Relaxed structures: W2Pd2AgAu

Hydrostatic pressure was applied to W2Pd2AgAu. The atoms and the lattice relaxed at each pressure.

W2Pd2AgAu (Imma), at 4 GPa, relaxed in r2SCAN (VASP):
{"group": "Imma", "cell": {"a": 3.902, "b": 3.904, "c": 24.681}, "sites": [["Ag", "4e", 0, 0.25, 0.2063], ["Au", "4e", 0, 0.25, 0.7056], ["Pd", "4e", 0, 0.25, 0.3799], ["Pd", "4e", 0, 0.25, 0.8797], ["W", "4e", 0, 0.25, 0.0435], ["W", "4e", 0, 0.25, 0.5437]]}

W2Pd2AgAu (Imma), at 4 GPa, relaxed in PBEsol (VASP):
{"group": "Imma", "cell": {"a": 3.881, "b": 3.885, "c": 24.34}, "sites": [["Ag", "4e", 0, 0.25, 0.7934], ["Au", "4e", 0, 0.25, 0.2939], ["Pd", "4e", 0, 0.25, 0.121], ["Pd", "4e", 0, 0.25, 0.6208], ["W", "4e", 0, 0.25, 0.456], ["W", "4e", 0, 0.25, 0.9561]]}

W2Pd2AgAu (Imma), at 8 GPa, relaxed in r2SCAN (VASP):
{"group": "Imma", "cell": {"a": 3.883, "b": 3.886, "c": 24.485}, "sites": [["Ag", "4e", 0, 0.25, 0.2935], ["Au", "4e", 0, 0.25, 0.7941], ["Pd", "4e", 0, 0.25, 0.1207], ["Pd", "4e", 0, 0.25, 0.6208], ["W", "4e", 0, 0.25, 0.4563], ["W", "4e", 0, 0.25, 0.9561]]}

W2Pd2AgAu (Imma), at 8 GPa, relaxed in PBEsol (VASP):
{"group": "Imma", "cell": {"a": 3.863, "b": 3.867, "c": 24.17}, "sites": [["Ag", "4e", 0, 0.25, 0.2068], ["Au", "4e", 0, 0.25, 0.7063], ["Pd", "4e", 0, 0.25, 0.3787], ["Pd", "4e", 0, 0.25, 0.8785], ["W", "4e", 0, 0.25, 0.0441], ["W", "4e", 0, 0.25, 0.5441]]}

W2Pd2AgAu (Imma), at 12 GPa, relaxed in r2SCAN (VASP):
{"group": "Imma", "cell": {"a": 3.865, "b": 3.868, "c": 24.319}, "sites": [["Ag", "4e", 0, 0.25, 0.2933], ["Au", "4e", 0, 0.25, 0.7938], ["Pd", "4e", 0, 0.25, 0.1212], ["Pd", "4e", 0, 0.25, 0.6213], ["W", "4e", 0, 0.25, 0.4561], ["W", "4e", 0, 0.25, 0.956]]}

W2Pd2AgAu (Imma), at 12 GPa, relaxed in PBEsol (VASP):
{"group": "Imma", "cell": {"a": 3.846, "b": 3.85, "c": 24.019}, "sites": [["Ag", "4e", 0, 0.25, 0.2069], ["Au", "4e", 0, 0.25, 0.7065], ["Pd", "4e", 0, 0.25, 0.3783], ["Pd", "4e", 0, 0.25, 0.8781], ["W", "4e", 0, 0.25, 0.0442], ["W", "4e", 0, 0.25, 0.5442]]}
